Relaxed structures: Hf3FeCo2

In Hf3FeCo2, every Fe atom was replaced by Mn, Ni, Cu or Ru. Each began in the structure of Hf3FeCo2, and the atoms and the lattice relaxed within its symmetry.

Hf3FeCo2 (P-3m1), spin-polarized, relaxed in PBEsol (GPAW):
{"group": "P-3m1", "cell": {"a": 4.413, "c": 10.805}, "sites": [["Co", "1a", 0, 0, 0], ["Co", "1b", 0, 0, 0.5], ["Co", "2d", "1/3", "2/3", 0.3335], ["Fe", "2d", "1/3", "2/3", 0.8332], ["Hf", "2c", 0, 0, 0.2487], ["Hf", "2d", "1/3", "2/3", 0.0831], ["Hf", "2d", "1/3", "2/3", 0.5846]]}
